Ti2Ni2InP (R3m)

This crystal was built from Ti2Pt2AlP (R3m; itself made from TiPtGe by substitution) by replacing Pt by Ni, then replacing Al by In.

PBE: plane-wave DFT (our DFT code), gave the structure
G0W0@PBE: many-body GW (VASP), at the PBE geometry
revPBE+U: plane-wave DFT (VASP; U = 6.4 eV on Ni d), relaxed for itself
PET-OMat-S+D3(BJ): machine-learned potential, relaxed for itself

Computing times, on virtual CPUs of a shared Intel Xeon (Granite Rapids) server
Method | k-points | One run
PBE (our DFT code) | 8×8×8 | 64 s on 1 CPU
revPBE+U (VASP) | 8×8×8 | not given
r2SCAN (our DFT code) | 8×8×8 | 70 s on 1 CPU
HSEsol (our DFT code) | 4×4×4 | 2.5 min on 1 CPU
G0W0@PBE (VASP) | 4×4×4 | not given
PET-OMat-S+D3(BJ) | n/a | under 1 s on 1 CPU
One run is the wall time to compute the 6-atom cell from scratch, at fixed geometry with those k-points, plus any analysis of its bands, orbitals and charges, which differs between methods.

The G0W0@PBE gap is rough, as its k-mesh is coarse. The properties listed below are for a state with no moment on Ni. The formation energy's elemental references include orthorhombic P.

Trigonal, R3m (No. 160, hexagonal axes), with a = 4.028 Å, c = 20.159 Å
In 3a (0, 0, 0.7483)
P 3a (0, 0, 0.2482)
Ti 3a (0, 0, 0.9958), 3a (0, 0, 0.5034)
Ni 3a (0, 0, 0.1348), 3a (0, 0, 0.6195)

Property | Method and value
Band gap (eV) | PBE gives 0.15, G0W0@PBE gives 0.42, revPBE+U gives 0.00
Formation energy (eV/atom) | PBE gives −0.538, PET-OMat-S+D3(BJ) gives −0.537
Volume per atom (Å³) | PBE gives 15.74, revPBE+U gives 15.54, PET-OMat-S+D3(BJ) gives 15.13
Bulk modulus (GPa) | PBE gives 134, PET-OMat-S+D3(BJ) gives 143
Shear modulus (GPa) | PBE gives 65, PET-OMat-S+D3(BJ) gives 66
Highest TO phonon at Γ (cm⁻¹) | PBE gives 319, PET-OMat-S+D3(BJ) gives 335

The PBE gap is so narrow that the bands may be crossed or inverted.

At 0 K, PBE finds no imaginary vibration at the zone centre.